Relaxed structures: CuAlAsI

The amount of S in CuAlAsI was varied, by putting it in place of one As atom in cells of 32 and 16 atoms. In each cell the atoms and the lattice relaxed.

S substituting for As in CuAlAsI (I212121), 12.5% S, relaxed in PBE (VASP):
32
Lattice="5.8762 -5.9499 0.0355 5.8762 5.9499 -0.0355 5.8762 -0.0704 12.1298" pbc="T T T"
I 1.462 0.112 0.034
I 7.324 0.119 0.01
Cu 2.84 -1.534 1.74
Al 5.848 -4.447 1.921
Al 5.557 1.731 2.11
Cu 9.36 -1.998 2.309
As 4.295 -0.142 2.972
As 7.425 2.957 3.015
S 7.278 -2.993 3.05
As 10.172 0.107 3.093
Cu 9.36 -3.987 3.792
Al 11.434 -1.767 3.955
Al 5.848 -1.538 4.179
Cu 8.716 1.498 4.325
I 7.338 -0.147 6.031
I 13.201 -0.154 6.055
I 10.347 2.94 6.05
I 10.257 -3.035 6.183
Cu 11.888 1.31 7.88
Al 8.731 4.498 7.899
Cu 5.835 1.435 7.954
Al 8.827 -1.591 8.098
As 13.136 -3 9.064
As 4.438 -0.053 9.097
As 10.371 -0.053 9.097
As 13.136 2.894 9.13
Al 8.827 1.485 10.097
Cu 11.711 4.409 10.205
Cu 11.888 -1.415 10.314
Al 14.607 1.346 10.261
I 10.257 2.93 12.011
I 10.347 -3.046 12.144

S substituting for As in CuAlAsI (I212121), 25% S, relaxed in PBE (VASP):
16
Lattice="2.956 2.8532 -6.2049 2.9093 2.9483 6.2314 5.9035 -5.8395 -0.0721" pbc="T T T"
Al 8.825 -1.686 -4.44
Cu 5.3 1.874 -3.811
As 7.305 -2.997 -3.104
As 4.507 -0.191 -3.035
Al 3.309 1.672 -2.056
Cu 6.067 -1.463 -1.792
I 4.444 -3.068 -0.202
I 7.473 -0.028 -0.096
I 4.621 3.051 -0.137
I 1.557 0.168 0.036
Cu 9.263 -2.108 2.419
As 4.571 -0.24 2.649
Al 5.206 2.103 2.551
S 7.15 -2.954 2.899
Cu 2.894 1.34 3.456
Al 5.794 -1.579 4.271
